Trigonal CrCdGaF6 from first principles

This crystal was modelled from MoZnInF6 (P312) by replacing Zn by Cd, then replacing Mo by Cr, then replacing In by Ga.

Method
We optimised the atoms and lattice with plane-wave HSE06 in our DFT code, keeping the symmetry. For comparison we relaxed it with r2SCAN (our DFT code) and LDA+U (our DFT code; an effective U of 3 eV on Cr d (orthogonalised atomic orbitals)).

Computing times, on virtual CPUs of a shared AMD EPYC server
Method | k-points | One run
HSE06 (our DFT code) | 5×5×4 | 60 s on 4 CPUs
r2SCAN (our DFT code) | 5×5×4 | 58 s on 1 CPU
LDA+U (our DFT code) | 5×5×4 | 23 s on 1 CPU
r2SCAN+rVV10 (our DFT code) | 5×5×4 | 32 s on 1 CPU
TASK (VASP) | 5×5×4 | not given
DD-RSH-CAM (VASP) | 3×3×3 | not given
PBEsol+DMFT (w2dynamics) | 6×8×8 | not given
One run is the wall time to compute the 9-atom cell from scratch, at fixed geometry with those k-points, plus any analysis of its bands, orbitals and charges, which differs between methods. One run of DD-RSH-CAM (VASP) leaves out the run for its permittivity. DMFT's k-points and times are for primitive cells, which can have fewer atoms, and one run covers its bands and all the iterations of its loop.

Bulk CrCdGaF6 was computed with parallel spins. At its relaxed geometry under PBEsol, one antiparallel start ends within 15 meV per magnetic atom, so the true order is left open.

Structure
data_CrCdGaF6
_symmetry_space_group_name_H-M 'P312'
_symmetry_Int_Tables_number 149
_cell_length_a 5.63
_cell_length_b 5.63
_cell_length_c 5.444
_cell_angle_alpha 90
_cell_angle_beta 90
_cell_angle_gamma 120
loop_
_atom_site_label
_atom_site_fract_x
_atom_site_fract_y
_atom_site_fract_z
F1 0.3763 0.0584 0.196
Cd1 0 0 0
Cr1 0.6667 0.3333 0
Ga1 0.3333 0.6667 0.5

Stability
At 0 K, HSE06 finds no imaginary vibration at the zone centre.

Properties
Band gap (eV): HSE06 gives 4.67, r2SCAN gives 2.88, LDA+U gives 2.20
Formation energy (eV/atom): HSE06 gives −2.468, r2SCAN gives −2.517
Spin moment per atom (μB): HSE06 gives 0.33, r2SCAN gives 0.33, LDA+U gives 0.33
Volume per atom (Å³): HSE06 gives 16.60, r2SCAN gives 15.83, LDA+U gives 14.46
Bulk modulus (GPa): LDA+U gives 42

The hybrid DD-RSH-CAM in the program VASP disagrees on the band gap, giving 6.99 eV. Dynamical mean-field theory (PBEsol+DMFT in w2dynamics; U = 5.7 eV and J = 0.7 eV on Cr d; a static U of 12 eV on F p) describes the paramagnet at 600 K. Such results depend on U and J, and a gap is typically 0.6 eV off. The paramagnet is an insulator, whose states are 1% Cr d just below the gap and 89% just above. It has a gap of about 3.4 eV and unscreened d moments of up to 2.9 μB.